Relaxed structures: Cu2HgSnS4

In Cu2HgSnS4, one Hg atom in 4 was replaced by Li or Zn. All runs used one cell of 32 atoms, in which the atoms and the lattice relaxed.

Li substituting for Hg in Cu2HgSnS4 (I-42m), 1 in 4, relaxed in r2SCAN (VASP):
{"group": "I-4m2", "cell": {"a": 7.838, "c": 21.871}, "sites": [["Cu", "16j", 0.2451, 0.249, 0.8774], ["Hg", "2b", 0, 0, 0.5], ["Hg", "2c", 0, 0.5, 0.25], ["Hg", "2d", 0, 0.5, 0.75], ["Li", "2a", 0, 0, 0], ["S", "8i", 0, 0.2392, 0.1794], ["S", "8i", 0, 0.2412, 0.6782], ["S", "8i", 0, 0.249, 0.934], ["S", "8i", 0, 0.2617, 0.4297], ["Sn", "4e", 0, 0, 0.251], ["Sn", "4f", 0, 0.5, 0.5024]]}

Li substituting for Hg in Cu2HgSnS4 (I-42m), 1 in 4, relaxed in PBEsol (VASP):
{"group": "I-4m2", "cell": {"a": 7.767, "c": 21.777}, "sites": [["Cu", "16j", 0.2453, 0.2492, 0.8772], ["Hg", "2b", 0, 0, 0.5], ["Hg", "2c", 0, 0.5, 0.25], ["Hg", "2d", 0, 0.5, 0.75], ["Li", "2a", 0, 0, 0], ["S", "8i", 0, 0.2414, 0.1786], ["S", "8i", 0, 0.2433, 0.6775], ["S", "8i", 0, 0.2469, 0.9331], ["S", "8i", 0, 0.2597, 0.429], ["Sn", "4e", 0, 0, 0.2509], ["Sn", "4f", 0, 0.5, 0.5025]]}

Zn substituting for Hg in Cu2HgSnS4 (I-42m), 1 in 4, relaxed in r2SCAN (VASP):
{"group": "I-4m2", "cell": {"a": 7.837, "c": 21.837}, "sites": [["Cu", "16j", 0.2446, 0.247, 0.8766], ["Hg", "2b", 0, 0, 0.5], ["Hg", "2c", 0, 0.5, 0.25], ["Hg", "2d", 0, 0.5, 0.75], ["S", "8i", 0, 0.2372, 0.1804], ["S", "8i", 0, 0.2435, 0.6772], ["S", "8i", 0, 0.245, 0.9356], ["S", "8i", 0, 0.2599, 0.4287], ["Sn", "4e", 0, 0, 0.2527], ["Sn", "4f", 0, 0.5, 0.0011], ["Zn", "2a", 0, 0, 0]]}

Zn substituting for Hg in Cu2HgSnS4 (I-42m), 1 in 4, relaxed in PBEsol (VASP):
{"group": "I-4m2", "cell": {"a": 7.779, "c": 21.707}, "sites": [["Cu", "16j", 0.2447, 0.2472, 0.8767], ["Hg", "2b", 0, 0, 0.5], ["Hg", "2c", 0, 0.5, 0.25], ["Hg", "2d", 0, 0.5, 0.75], ["S", "8i", 0, 0.2393, 0.1795], ["S", "8i", 0, 0.2432, 0.9346], ["S", "8i", 0, 0.2456, 0.6764], ["S", "8i", 0, 0.2579, 0.4279], ["Sn", "4e", 0, 0, 0.2526], ["Sn", "4f", 0, 0.5, 0.001], ["Zn", "2a", 0, 0, 0]]}
